Relaxed structures: GeO2

Films of GeO2 with (100) faces were cut to different thicknesses. Each has the bulk's composition, and bare surfaces. The in-plane lattice was held at the bulk's, and all atoms relaxed.

The (100) surface of GeO2 (P42/mnm), 4.4 Å film, relaxed in r2SCAN (VASP):
6
Lattice="4.4139 0 0 0 2.8782 0 0 0 16.9284" pbc="T T F"
O 3.661 1.439 6.414
Ge 4.209 0 7.37
O 0.958 1.439 8.065
O 3.165 0 8.863
Ge 2.002 1.439 9.558
O 1.454 0 10.514

The (100) surface of GeO2 (P42/mnm), 6.6 Å film, relaxed in r2SCAN (VASP):
9
Lattice="4.4139 0 0 0 2.8782 0 0 0 19.1414" pbc="T T F"
O 3.796 1.439 6.402
Ge 4.335 0 7.368
O 1.013 1.439 8.127
O 3.139 0 8.77
Ge 2.207 1.439 9.571
O 1.275 0 10.372
O 3.401 1.439 11.014
Ge 0.079 0 11.774
O 0.618 1.439 12.74

The (100) surface of GeO2 (P42/mnm), 8.9 Å film, relaxed in r2SCAN (VASP):
12
Lattice="4.4139 0 0 0 2.8782 0 0 0 21.3544" pbc="T T F"
O 3.741 1.439 6.399
Ge 4.274 0 7.368
O 0.943 1.439 8.138
O 3.072 0 8.761
Ge 2.144 1.439 9.57
O 1.275 0 10.408
O 3.482 1.439 10.946
Ge 4.351 0 11.784
O 0.865 1.439 12.593
O 3.15 0 13.217
Ge 2.067 1.439 13.986
O 1.534 0 14.956

The (100) surface of GeO2 (P42/mnm), 11.1 Å film, relaxed in r2SCAN (VASP):
15
Lattice="4.4139 0 0 0 2.8782 0 0 0 23.5675" pbc="T T F"
O 3.804 1.439 6.396
Ge 4.333 0 7.367
O 1 1.439 8.141
O 3.129 0 8.757
Ge 2.204 1.439 9.57
O 1.34 0 10.414
O 3.544 1.439 10.94
Ge 0 0 11.784
O 0.869 1.439 12.627
O 3.074 0 13.153
Ge 2.209 1.439 13.997
O 1.285 0 14.811
O 3.414 1.439 15.427
Ge 0.08 0 16.201
O 0.61 1.439 17.172
